Computed properties of AuAg2Bi (P-6m2)

This crystal was modelled from AuAg2In (P-6m2; itself made from Ag3In by substitution) by replacing In by Bi.

Method
The geometry is from PBEsol (VASP, 450 eV cutoff) under symmetry constraints. Values from the machine-learned potential MACE-MPA-0 follow a separate relaxation.

Computing times, on virtual CPUs of a shared server
Method | k-points | One run
PBEsol (VASP) | 14×14×4 | 39 s on 1 CPU
r2SCAN (VASP) | 14×14×4 | 1.7 min on 1 CPU
MACE-MPA-0 | n/a | under 1 s on 1 CPU
One run is the wall time to compute the 4-atom cell from scratch, at fixed geometry with those k-points, plus any analysis of its bands, orbitals and charges, which differs between methods.

A machine-learned potential finds that this structure, once disturbed, distorts and gains at least 107 meV per atom. PBEsol: This metal's shear constants change too much with the k-mesh or smearing to give. The plasma energy is the unscreened one, from the bands' slopes on the Fermi surface, which was sampled on a fine grid of its own, and not on the k-mesh. It is not the plasmon's energy, which is shifted by transitions between bands. Among metals that have been measured, Drude fits to optical data mostly come within 10% of such values for simple and noble metals. They are up to about 40% lower for transition metals and their compounds, and lower still for strongly correlated ones. The mean over directions is a root mean square. Spin-orbit coupling can matter with Au and Bi: in tests on metals with 5d elements, it lowered the plasma energy by 5% typically and 17% at most. The product ρλ of resistivity and mean free path follows from the Fermi surface alone, which was sampled on a fine grid of its own, and not on the k-mesh. It assumes one mean free path λ for all electrons, and gives neither ρ nor λ by itself. The smaller it is, the less resistivity a thin film's or wire's surfaces add. As a guide to real films it is rough: among metals that have been measured, fits to resistivity against thickness match it for some, and are larger for most, at times tenfold. The mean over directions is a harmonic one. Spin-orbit coupling can matter with Au and Bi: in tests on W and Pt, it raised ρλ by 10 to 25%.

Structure
The crystal is hexagonal (P-6m2). Its primitive cell in extended XYZ format, in Å:
4
Lattice="3.2027 0 0 -1.6013 2.7736 0 0 0 9.1995" pbc="T T T"
Ag 0 1.849 2.505
Ag 0 1.849 6.694
Bi 0 0 0
Au 0 0 4.6

Stability
At 0 K, MACE-MPA-0 finds it unstable, with imaginary vibration in a supercell of 64 atoms (down to 26i cm⁻¹). In PBEsol it is unstable against its elements.

Properties
Property | PBEsol | MACE-MPA-0
Formation energy (eV/atom) | 0.158 | 0.119
Volume per atom (Å³) | 20.43 | 21.91
Drude plasma energy (mean over directions), in eV | 7.14 | n/a
Resistivity times mean free path, ρλ (mean over directions), in 10⁻¹⁶ Ω m² | 11.1 | n/a

It has no band gap in PBEsol.